Relaxed structures: InAlSe2

Films of InAlSe2 with (010) faces were cut to different thicknesses. Each has the bulk's composition, and bare surfaces. Indices refer to the conventional cell of the ordered crystal (P-1). The in-plane lattice was held at the bulk's, and all atoms relaxed.

The (010) surface of InAlSe2 (P-1), 5.0 Å film, relaxed in PBEsol:
8
Lattice="6.8543 -0.0015 0 -1.4032 5.9781 0 0 0 16.3666" pbc="T T F"
Se -0.979 4.428 6.684
Se 2.247 2.086 7.101
In 3.002 5.912 7.206
Al 1.131 0.2 8.161
Al 0.419 3.222 8.205
In 3.999 3.487 9.161
Se 6.158 1.335 9.265
Se 1.126 4.973 9.682

The (010) surface of InAlSe2 (P-1), 5.0 Å film, relaxed in r2SCAN:
8
Lattice="7.1735 0.0954 0 -1.384 6.0121 0 0 0 16.3666" pbc="T T F"
Se -0.991 4.454 6.76
Se 2.304 2.105 7.119
In 4.68 0.085 7.175
Al 1.188 0.217 8.161
Al 0.483 3.258 8.205
Se 6.54 1.465 9.248
In 4.164 3.486 9.192
Se 1.278 5.033 9.607

The (010) surface of InAlSe2 (P-1), 10.1 Å film, relaxed in PBEsol:
16
Lattice="6.8543 -0.0015 0 -1.4032 5.9781 0 0 0 21.4137" pbc="T T F"
Se -0.736 4.569 6.475
In 3.26 5.402 7.143
Se 2.37 2.086 7.338
Al 0.343 3.17 8.078
Al 1.148 0.205 8.171
Se 6.02 1.29 9.032
In 3.755 3.479 9.634
Se 0.887 4.814 9.804
Se 2.213 2.031 11.61
In -0.655 3.365 11.779
Se 3.935 5.553 12.381
Al 3.355 0.661 13.243
Al 2.758 3.674 13.336
Se 0.73 4.759 14.076
In -0.159 1.443 14.271
Se 3.837 2.275 14.939

The (010) surface of InAlSe2 (P-1), 10.1 Å film, relaxed in r2SCAN:
16
Lattice="7.1735 0.0954 0 -1.384 6.0121 0 0 0 21.4137" pbc="T T F"
Se -0.56 4.616 6.422
In 3.78 5.445 7.029
Se 2.507 2.099 7.36
Al 0.47 3.186 8.027
Al 1.266 0.22 8.133
Se 6.429 1.401 8.908
In 3.894 3.543 9.635
Se 0.961 4.825 9.768
Se 2.381 2.124 11.646
In -0.552 3.406 11.778
Se 4.086 5.644 12.506
Al 3.46 0.718 13.281
Al 2.872 3.764 13.387
Se 0.835 4.85 14.054
In 6.736 1.6 14.385
Se 3.902 2.334 14.991

The (010) surface of InAlSe2 (P-1), 15.1 Å film, relaxed in PBEsol:
24
Lattice="6.8543 -0.0015 0 -1.4032 5.9781 0 0 0 26.4608" pbc="T T F"
Se -0.728 4.562 6.482
In 3.253 5.403 7.101
Se 2.374 2.072 7.357
Al 0.342 3.156 8.086
Al 1.156 0.186 8.192
Se 6.007 1.27 9.02
In 3.748 3.539 9.625
Se 0.854 4.775 9.832
Se 2.211 2.014 11.58
In -0.667 3.104 11.82
Se 3.959 5.527 12.415
Al 3.349 0.613 13.172
Al 2.705 3.675 13.289
Se 0.692 4.739 14.046
In -0.134 1.186 14.641
Se 3.843 2.274 14.881
Se 3.797 5.491 16.629
In 2.306 0.749 16.836
Se 0.047 3.018 17.441
Al 4.898 4.102 18.268
Al 5.712 1.132 18.375
Se 3.68 2.216 19.103
In 1.398 4.864 19.36
Se 5.379 5.705 19.979

The (010) surface of InAlSe2 (P-1), 15.1 Å film, relaxed in r2SCAN:
24
Lattice="7.1735 0.0954 0 -1.384 6.0121 0 0 0 26.4608" pbc="T T F"
Se -0.509 4.588 6.339
In 3.835 5.436 6.908
Se 2.55 2.069 7.284
Al 0.51 3.155 7.948
Al 1.321 0.182 8.062
Se 6.472 1.363 8.82
In 3.886 3.572 9.531
Se 0.982 4.775 9.701
Se 2.424 2.087 11.578
In -0.554 3.172 11.718
Se 4.158 5.597 12.481
Al 3.525 0.663 13.17
Al 2.872 3.75 13.291
Se 0.855 4.827 13.98
In -0.223 1.145 14.743
Se 3.973 2.325 14.883
Se 4.031 5.649 16.759
In 2.511 0.84 16.93
Se -0.075 3.05 17.641
Al 5.076 4.231 18.399
Al 5.887 1.258 18.512
Se 3.846 2.344 19.177
In 1.178 4.988 19.553
Se 5.522 5.837 20.122

The (010) surface of InAlSe2 (P-1), 20.2 Å film, relaxed in PBEsol:
32
Lattice="6.8543 -0.0015 0 -1.4032 5.9781 0 0 0 31.5079" pbc="T T F"
Se -0.722 4.565 6.481
In 3.263 5.396 7.098
Se 2.38 2.075 7.364
Al 0.345 3.156 8.085
Al 1.16 0.189 8.193
Se 6.008 1.271 9.016
In 3.739 3.552 9.644
Se 0.853 4.775 9.834
Se 2.215 2.012 11.59
In -0.668 3.089 11.795
Se 3.96 5.514 12.435
Al 3.35 0.605 13.18
Al 2.711 3.662 13.314
Se 0.68 4.73 14.039
In -0.146 1.28 14.629
Se 3.799 2.237 14.916
Se 3.805 5.473 16.592
In 2.299 0.453 16.878
Se 0.07 2.982 17.469
Al 4.893 4.049 18.194
Al 5.657 1.127 18.328
Se 3.645 2.196 19.073
In 1.418 4.623 19.713
Se 5.39 5.698 19.918
Se -0.103 2.937 21.674
In 3.866 4.158 21.864
Se 2.999 0.461 22.492
Al 0.993 1.545 23.314
Al 0.405 4.555 23.423
Se 5.224 5.635 24.144
In 4.341 2.314 24.41
Se 1.472 3.146 25.027

The (010) surface of InAlSe2 (P-1), 20.2 Å film, relaxed in r2SCAN:
32
Lattice="7.1735 0.0954 0 -1.384 6.0121 0 0 0 31.5079" pbc="T T F"
Se -0.563 4.573 6.269
In 3.78 5.418 6.844
Se 2.499 2.054 7.211
Al 0.46 3.14 7.876
Al 1.269 0.167 7.99
Se 6.422 1.349 8.753
In 3.839 3.557 9.465
Se 0.935 4.761 9.629
Se 2.39 2.069 11.513
In -0.584 3.162 11.643
Se 4.125 5.571 12.398
Al 3.498 0.644 13.102
Al 2.857 3.721 13.236
Se 0.836 4.807 13.923
In -0.275 1.228 14.575
Se 3.938 2.284 14.826
Se 4.13 5.603 16.682
In 2.553 0.551 16.933
Se 0.058 2.984 17.585
Al 5.21 4.166 18.272
Al 5.953 1.231 18.406
Se 3.943 2.316 19.11
In 1.478 4.629 19.865
Se 5.677 5.818 19.995
Se -0.041 3.03 21.879
In 4.229 4.33 22.043
Se 3.029 0.526 22.755
Al 1.009 1.612 23.518
Al 0.434 4.652 23.632
Se 5.568 5.834 24.297
In 4.287 2.469 24.664
Se 1.457 3.219 25.239
